Relaxed structures: Pb2SnSe3

The Sn and Pb atoms of Pb2SnSe3 were arranged in different patterns on the sites that they share. All patterns used one cell of 12 atoms with 6 of these sites, and the atoms and the lattice relaxed.

Pb2SnSe3 (Cmmm), relaxed in PBEsol (VASP):
{"group": "Cmmm", "cell": {"a": 6.065, "b": 18.118, "c": 6.063}, "sites": [["Pb", "2b", 0, 0.5, 0], ["Pb", "2d", 0, 0, 0.5], ["Pb", "4j", 0, 0.333, 0.5], ["Se", "2a", 0, 0, 0], ["Se", "2c", 0, 0.5, 0.5], ["Se", "4i", 0, 0.33, 0], ["Se", "4j", 0, 0.1666, 0.5], ["Sn", "4i", 0, 0.1664, 0]]}

Pb2SnSe3 (Cmcm), relaxed in PBEsol (VASP):
{"group": "Cmcm", "cell": {"a": 6.059, "b": 18.101, "c": 6.06}, "sites": [["Pb", "4c", 0, 0.249, 0.25], ["Pb", "4c", 0, 0.4159, 0.75], ["Se", "4c", 0, 0.0801, 0.25], ["Se", "4c", 0, 0.2463, 0.75], ["Se", "4c", 0, 0.4167, 0.25], ["Sn", "4c", 0, 0.0827, 0.75]]}

Pb2SnSe3 (Fmmm), relaxed in PBEsol (VASP):
{"group": "Fmmm", "cell": {"a": 6.059, "b": 6.06, "c": 18.104}, "sites": [["Pb", "8i", 0, 0, 0.1669], ["Se", "4a", 0, 0, 0], ["Se", "8i", 0, 0, 0.3366], ["Sn", "4b", 0, 0, 0.5]]}
